Relaxed structures: Ag2MnGeTe4

One point defect at a time was put into Ag2MnGeTe4: Te-on-Mn antisite; Mn interstitial. The perfect cell has 32 atoms. Its lattice was held, and the atoms relaxed.

Ag2MnGeTe4 (I-42m), spin-polarized, relaxed in PBEsol:
{"group": "I-42m", "cell": {"a": 6.149, "c": 12.608}, "sites": [["Ag", "4d", 0, 0.5, 0.25], ["Ge", "2b", 0, 0, 0.5], ["Mn", "2a", 0, 0, 0], ["Te", "8i", 0.2476, 0.2476, 0.1208]]}

Ag2MnGeTe4 (I-42m), spin-polarized, relaxed in r2SCAN:
{"group": "I-42m", "cell": {"a": 6.267, "c": 12.776}, "sites": [["Ag", "4d", 0, 0.5, 0.25], ["Ge", "2b", 0, 0, 0.5], ["Mn", "2a", 0, 0, 0], ["Te", "8i", 0.2406, 0.2406, 0.6204]]}

A neutral Te-on-Mn antisite in Ag2MnGeTe4 (I-42m), 32-atom cell, spin-polarized, relaxed in PBEsol:
{"group": "I-4m2", "cell": {"a": 8.696, "c": 25.217}, "sites": [["Ag", "16j", 0.2446, 0.2495, 0.6272], ["Ge", "4e", 0, 0, 0.249], ["Ge", "4f", 0, 0.5, 0.5071], ["Mn", "2b", 0, 0, 0.5], ["Mn", "2c", 0, 0.5, 0.25], ["Mn", "2d", 0, 0.5, 0.75], ["Te", "2a", 0, 0, 0], ["Te", "8i", 0, 0.2375, 0.5619], ["Te", "8i", 0, 0.2507, 0.309], ["Te", "8i", 0, 0.2523, 0.8105], ["Te", "8i", 0, 0.2862, 0.0666]]}

A neutral Te-on-Mn antisite in Ag2MnGeTe4 (I-42m), 32-atom cell, spin-polarized, relaxed in r2SCAN:
{"group": "I-4m2", "cell": {"a": 8.863, "c": 25.551}, "sites": [["Ag", "16j", 0.2455, 0.2494, 0.6267], ["Ge", "4e", 0, 0, 0.249], ["Ge", "4f", 0, 0.5, 0.5038], ["Mn", "2b", 0, 0, 0.5], ["Mn", "2c", 0, 0.5, 0.25], ["Mn", "2d", 0, 0.5, 0.75], ["Te", "2a", 0, 0, 0], ["Te", "8i", 0, 0.242, 0.3093], ["Te", "8i", 0, 0.2433, 0.8106], ["Te", "8i", 0, 0.2537, 0.561], ["Te", "8i", 0, 0.2861, 0.0651]]}

A neutral Mn interstitial in Ag2MnGeTe4 (I-42m), 32-atom cell, spin-polarized, relaxed in PBEsol:
33
Lattice="6.1492 -6.1492 0 -6.1492 -6.1492 0 -6.1492 0 -12.6083" pbc="T T T"
Mn 0 -6.149 -12.56
Mn -6.149 -6.149 -12.46
Ge -3.074 -3.074 -12.474
Te -4.59 -10.74 -11.158
Te -1.559 -7.708 -11.159
Te -7.671 -7.671 -10.895
Te -4.627 -4.627 -10.895
Ag -6.086 -9.308 -9.396
Ag -2.991 -6.213 -9.397
Ag -9.308 -6.086 -9.396
Ag -6.213 -2.991 -9.397
Te -4.449 -7.849 -7.71
Te -7.849 -4.449 -7.71
Te -1.383 -4.767 -7.605
Te -4.767 -1.383 -7.605
Mn -4.463 -10.612 -7.42
Mn -1.685 -7.835 -7.423
Ge -6.15 -6.15 -6.287
Mn -3.075 -3.075 -6.28
Ge 0.002 -6.147 -5.627
Te -4.17 -10.32 -4.771
Te -1.975 -8.124 -4.772
Te -4.585 -4.585 -4.725
Te -1.565 -1.565 -4.725
Ag -0.068 -9.206 -3.151
Ag -3.057 -6.217 -3.151
Ag 3.057 -6.081 -3.151
Ag 0.068 -3.093 -3.151
Te 1.396 -7.545 -1.573
Te -1.396 -4.753 -1.573
Te -1.523 -10.775 -1.426
Te -4.626 -7.672 -1.426
Ge -3.075 -3.075 -0.196

A neutral Mn interstitial in Ag2MnGeTe4 (I-42m), 32-atom cell, spin-polarized, relaxed in r2SCAN:
33
Lattice="6.2672 -6.2672 0 -6.2672 -6.2672 0 -6.2672 0 -12.7756" pbc="T T T"
Ge -3.134 -3.134 -12.663
Mn -6.267 -6.267 -12.584
Te -4.69 -10.957 -11.27
Te -1.577 -7.844 -11.27
Te -7.908 -7.908 -11.066
Te -4.627 -4.627 -11.066
Ag -6.264 -9.524 -9.543
Ag -9.524 -6.264 -9.543
Ag -3.01 -6.269 -9.543
Ag -6.269 -3.01 -9.543
Te -4.666 -7.868 -7.935
Te -7.868 -4.666 -7.935
Te -1.466 -4.801 -7.732
Te -4.801 -1.466 -7.732
Mn -4.312 -10.58 -7.633
Mn -1.954 -8.222 -7.634
Ge -6.267 -6.267 -6.264
Mn -3.134 -3.134 -6.197
Ge -0.002 -6.269 -6.03
Te -1.639 -7.907 -4.886
Te 1.638 -4.629 -4.884
Te -4.723 -4.723 -4.693
Te -1.544 -1.544 -4.694
Ag -0.03 -9.346 -3.125
Ag -3.078 -6.297 -3.125
Ag 3.08 -6.237 -3.124
Ag 0.03 -3.188 -3.124
Te -1.653 -10.88 -1.476
Te -4.613 -7.92 -1.476
Te 1.516 -7.783 -1.462
Te -1.516 -4.751 -1.462
Mn -6.267 -6.267 -0.042
Ge -3.134 -3.134 -0.046
